Relaxed structures: Ga3AlAsSb3

The amount of Se in Ga3AlAsSb3 was varied, by putting it in place of one Sb atom (next to 3 Al and 1 Ga) in cells of 32 and 16 atoms. In each cell the atoms and the lattice relaxed.

Se substituting for Sb (next to 3 Al and 1 Ga) in Ga3AlAsSb3 (P3m1), 8.33% Se, relaxed in PBE (GPAW):
{"group": "P3m1", "cell": {"a": 8.61, "c": 14.111}, "sites": [["Al", "1b", "1/3", "2/3", 0.499], ["Al", "3d", 0.3272, 0.1636, 0.4957], ["As", "1b", "1/3", "2/3", 0.1863], ["As", "3d", 0.3368, 0.1684, 0.1906], ["Ga", "1a", 0, 0, 0.2304], ["Ga", "1a", 0, 0, 0.7566], ["Ga", "1b", "1/3", "2/3", 0.0082], ["Ga", "3d", 0.0024, 0.5012, 0.2384], ["Ga", "3d", 0.3338, 0.1669, 0.0119], ["Ga", "3d", 0.5005, 0.0011, 0.7533], ["Sb", "1a", 0, 0, 0.9462], ["Sb", "1b", "1/3", "2/3", 0.689], ["Sb", "3d", 0.002, 0.501, 0.4301], ["Sb", "3d", 0.3308, 0.1654, 0.6863], ["Sb", "3d", 0.5007, 0.0013, 0.9438], ["Se", "1a", 0, 0, 0.4334]]}

Se substituting for Sb (next to 3 Al and 1 Ga) in Ga3AlAsSb3 (P3m1), 16.7% Se, relaxed in PBE (GPAW):
16
Lattice="2.1646 0 3.7492 -4.3292 0 0 0 -27.5799 0" pbc="T T T"
Sb -2.165 -23.392 1.25
Al -2.165 -20.686 1.25
As -2.165 -16.318 1.25
Ga -2.165 -13.804 1.25
Sb -2.165 -9.244 1.25
Al -2.165 -6.549 1.25
As -2.165 -2.89 1.25
Ga -2.165 -0.356 1.25
Sb 0 -27.017 2.499
Ga 0 -24.321 2.499
Sb 0 -19.763 2.499
Ga 0 -17.053 2.499
Sb 0 -12.871 2.499
Ga 0 -10.185 2.499
Se 0 -5.948 2.499
Ga 0 -3.338 2.499
